Relaxed structures: Hf4ZrC2N3

Biaxial strain was applied to Hf4ZrC2N3 in the (001) plane. Positive strain is tensile. Indices refer to the conventional cell of the ordered crystal (Imm2). The atoms and the rest of the lattice relaxed, so that the only stress is the imposed one.

Hf4ZrC2N3 (Imm2), -1% biaxial strain in the (001) plane, relaxed in PBE (GPAW):
{"group": "Imm2", "cell": {"a": 3.232, "b": 4.543, "c": 16.389}, "sites": [["C", "2b", 0, 0.5, 0.6025], ["C", "2b", 0, 0.5, 0.9989], ["Hf", "2a", 0, 0, 0.1979], ["Hf", "2a", 0, 0, 0.4022], ["Hf", "2a", 0, 0, 0.5986], ["Hf", "2a", 0, 0, 0.8001], ["N", "2b", 0, 0.5, 0.203], ["N", "2b", 0, 0.5, 0.3955], ["N", "2b", 0, 0.5, 0.8001], ["Zr", "2a", 0, 0, 0.0011]]}

Hf4ZrC2N3 (Imm2), -0.5% biaxial strain in the (001) plane, relaxed in PBE (GPAW):
{"group": "Imm2", "cell": {"a": 3.248, "b": 4.566, "c": 16.342}, "sites": [["C", "2b", 0, 0.5, 0.6025], ["C", "2b", 0, 0.5, 0.9989], ["Hf", "2a", 0, 0, 0.1979], ["Hf", "2a", 0, 0, 0.4022], ["Hf", "2a", 0, 0, 0.5987], ["Hf", "2a", 0, 0, 0.8001], ["N", "2b", 0, 0.5, 0.203], ["N", "2b", 0, 0.5, 0.3955], ["N", "2b", 0, 0.5, 0.8001], ["Zr", "2a", 0, 0, 0.0011]]}

Hf4ZrC2N3 (Imm2), +0.5% biaxial strain in the (001) plane, relaxed in PBE (GPAW):
{"group": "Imm2", "cell": {"a": 3.281, "b": 4.612, "c": 16.251}, "sites": [["C", "2b", 0, 0.5, 0.6024], ["C", "2b", 0, 0.5, 0.9989], ["Hf", "2a", 0, 0, 0.1979], ["Hf", "2a", 0, 0, 0.4022], ["Hf", "2a", 0, 0, 0.5987], ["Hf", "2a", 0, 0, 0.8002], ["N", "2b", 0, 0.5, 0.203], ["N", "2b", 0, 0.5, 0.3954], ["N", "2b", 0, 0.5, 0.8001], ["Zr", "2a", 0, 0, 0.0011]]}

Hf4ZrC2N3 (Imm2), +1% biaxial strain in the (001) plane, relaxed in PBE (GPAW):
{"group": "Imm2", "cell": {"a": 3.297, "b": 4.635, "c": 16.208}, "sites": [["C", "2b", 0, 0.5, 0.6024], ["C", "2b", 0, 0.5, 0.9989], ["Hf", "2a", 0, 0, 0.1979], ["Hf", "2a", 0, 0, 0.4022], ["Hf", "2a", 0, 0, 0.5987], ["Hf", "2a", 0, 0, 0.8002], ["N", "2b", 0, 0.5, 0.2031], ["N", "2b", 0, 0.5, 0.3954], ["N", "2b", 0, 0.5, 0.8002], ["Zr", "2a", 0, 0, 0.0011]]}

Hf4ZrC2N3 (Imm2), +1% biaxial strain in the (001) plane, other dimensions held, relaxed in PBE (GPAW):
{"group": "Imm2", "cell": {"a": 3.297, "b": 4.635, "c": 16.295}, "sites": [["C", "2b", 0, 0.5, 0.6025], ["C", "2b", 0, 0.5, 0.9989], ["Hf", "2a", 0, 0, 0.1978], ["Hf", "2a", 0, 0, 0.4023], ["Hf", "2a", 0, 0, 0.5986], ["Hf", "2a", 0, 0, 0.8002], ["N", "2b", 0, 0.5, 0.2031], ["N", "2b", 0, 0.5, 0.3953], ["N", "2b", 0, 0.5, 0.8002], ["Zr", "2a", 0, 0, 0.0012]]}
